Crystal record: Hf6NiGe2 (P-62m)

Hf6NiGe2 was modelled from Hf6NiGa2 (P-62m) by replacing Ga by Ge.

Method
We optimised the atoms and lattice with plane-wave r2SCAN, keeping the symmetry. For comparison we relaxed it with the hybrid HSE06 and PBEsol.

Computing times, on virtual CPUs of a shared AMD EPYC server
Method | k-points | One run
r2SCAN | 5×5×10 | 84 s on 1 CPU
PBEsol | 5×5×10 | 65 s on 1 CPU
r2SCAN (second run) | 5×5×10 | 58 s on 1 CPU
HSE12s | 5×5×10 | 84 s on 12 CPUs
HSE06 | 5×5×10 | 72 s on 12 CPUs
One run is the wall time to compute the 9-atom cell from scratch, at fixed geometry with those k-points, plus any analysis of its bands, orbitals and charges, which differs between methods.

The properties listed below are for a state with no moment on Ni. HSE06 tends to make a metal's bands too wide and its moments too large, so a GGA is often nearer to measurement. The density of states is a broadened average over interpolated bands, and can be 20% or more from the value at the Fermi level itself.

Structure
The crystal is hexagonal (P-62m). Its primitive cell in JSON:
{"lattice_angstrom": [[7.4776, 0.0, 0.0], [-3.7388, 6.4758, 0.0], [0.0, 0.0, 3.5193]], "species": ["Ni", "Ge", "Ge", "Hf", "Hf", "Hf", "Hf", "Hf", "Hf"], "fractional": [[0.0, 0.0, 0.0], [0.3333, 0.6667, 0.5], [0.6667, 0.3333, 0.5], [0.4065, 0.0, 0.0], [0.5935, 0.5935, 0.0], [0.0, 0.4065, 0.0], [0.7502, 0.0, 0.5], [0.2498, 0.2498, 0.5], [0.0, 0.7502, 0.5]]}

Properties
Property | r2SCAN | HSE06 | PBEsol
Formation energy (eV/atom) | −0.559 | −0.552 | −0.566
Volume per atom (Å³) | 18.94 | 19.09 | 18.50
Bulk modulus (GPa) | n/a | 139 | 140
Density of states at E_F (states/eV per atom) | 0.80 | 0.57 | 0.89
Shear modulus (GPa) | n/a | 75 | 68
Debye temperature from elasticity (K) | n/a | 306 | 290

It has no band gap in r2SCAN, and the states at the Fermi level are mainly Hf d. It has none in HSE12s or HSE06 either.

Stability
At 0 K, r2SCAN finds no imaginary vibration at the zone centre.